Relaxed structures: Sr6Rh2Ag

The amount of Pd in Sr6Rh2Ag was varied, by putting it in place of one Rh atom in cells of 27 and 18 atoms. In each cell the atoms and the lattice relaxed.

Sr6Rh2Ag (P-31m), relaxed in WC (GPAW):
{"group": "P-31m", "cell": {"a": 7.382, "c": 7.136}, "sites": [["Ag", "1b", 0, 0, 0.5], ["Rh", "2c", "1/3", "2/3", 0], ["Sr", "6k", 0, 0.3481, 0.2303]]}

Pd substituting for Rh in Sr6Rh2Ag (P-31m), 16.7% Pd, relaxed in r2SCAN (our DFT code):
{"group": "R32", "cell": {"a": 12.956, "c": 21.815}, "sites": [["Ag", "9d", 0, 0.6686, 0], ["Pd", "3b", 0, 0, 0.5], ["Rh", "6c", 0, 0, 0.1665], ["Rh", "9e", 0, 0.3316, 0.5], ["Sr", "18f", 0.0994, 0.2164, 0.0903], ["Sr", "18f", 0.1019, 0.2168, 0.7576], ["Sr", "18f", 0.1023, 0.2227, 0.4223]]}

Pd substituting for Rh in Sr6Rh2Ag (P-31m), 16.7% Pd, relaxed in PBEsol (our DFT code):
{"group": "R32", "cell": {"a": 12.766, "c": 21.432}, "sites": [["Ag", "9d", 0, 0.6689, 0], ["Pd", "3b", 0, 0, 0.5], ["Rh", "6c", 0, 0, 0.1666], ["Rh", "9e", 0, 0.3315, 0.5], ["Sr", "18f", 0.0993, 0.2164, 0.0898], ["Sr", "18f", 0.1022, 0.217, 0.7573], ["Sr", "18f", 0.1026, 0.2225, 0.4218]]}

Pd substituting for Rh in Sr6Rh2Ag (P-31m), 25% Pd, relaxed in r2SCAN (our DFT code):
{"group": "P312", "cell": {"a": 7.489, "c": 14.569}, "sites": [["Ag", "2g", 0, 0, 0.2525], ["Pd", "1c", "1/3", "2/3", 0], ["Rh", "1d", "1/3", "2/3", 0.5], ["Rh", "1e", "2/3", "1/3", 0], ["Rh", "1f", "2/3", "1/3", 0.5], ["Sr", "6l", 0.0002, 0.3507, 0.6137], ["Sr", "6l", 0.3486, 0.0082, 0.1164]]}

Pd substituting for Rh in Sr6Rh2Ag (P-31m), 25% Pd, relaxed in PBEsol (our DFT code):
{"group": "P312", "cell": {"a": 7.375, "c": 14.331}, "sites": [["Ag", "2g", 0, 0, 0.2525], ["Pd", "1c", "1/3", "2/3", 0], ["Rh", "1d", "1/3", "2/3", 0.5], ["Rh", "1e", "2/3", "1/3", 0], ["Rh", "1f", "2/3", "1/3", 0.5], ["Sr", "6l", 0.0002, 0.3503, 0.6143], ["Sr", "6l", 0.3482, 0.0079, 0.1169]]}

Pd substituting for Rh in Sr6Rh2Ag (P-31m), 25% Pd, relaxed in WC (GPAW):
{"group": "P312", "cell": {"a": 7.401, "c": 14.339}, "sites": [["Ag", "2g", 0, 0, 0.2523], ["Pd", "1c", "1/3", "2/3", 0], ["Rh", "1d", "1/3", "2/3", 0.5], ["Rh", "1e", "2/3", "1/3", 0], ["Rh", "1f", "2/3", "1/3", 0.5], ["Sr", "6l", 0.0002, 0.3495, 0.6148], ["Sr", "6l", 0.3476, 0.0075, 0.1172]]}
